Relaxed structures: KPrTe4

Films of KPrTe4 with (100) faces were cut to different thicknesses. Each has the bulk's composition, and bare surfaces. The in-plane lattice was held at the bulk's, and all atoms relaxed.

KPrTe4 (P4/nbm), spin-polarized, relaxed in PBEsol:
{"group": "P4/nbm", "origin": 2, "cell": {"a": 6.792, "c": 8.83}, "sites": [["K", "2a", 0.25, 0.25, 0], ["Pr", "2b", 0.25, 0.25, 0.5], ["Te", "8m", 0.1035, 0.6035, 0.2855]]}

The (100) surface of KPrTe4 (P4/nbm), 10.2 Å film, spin-polarized, relaxed in PBEsol:
18
Lattice="6.7922 0 0 0 8.8302 0 0 0 21.7813" pbc="T T F"
Te 4.519 2.618 6.539
Te 2.273 6.212 6.539
K 0 0 7.418
Pr 0 4.415 7.653
Te 2.423 2.522 8.392
Te 4.37 6.308 8.392
Te 5.851 2.458 9.845
Te 0.941 6.373 9.845
K 3.396 0 10.891
Pr 3.396 4.415 10.891
Te 0.941 2.458 11.937
Te 5.851 6.373 11.937
Te 4.37 2.522 13.389
Te 2.423 6.308 13.389
Pr 0 4.415 14.129
K 0 0 14.363
Te 2.273 2.618 15.242
Te 4.519 6.212 15.242
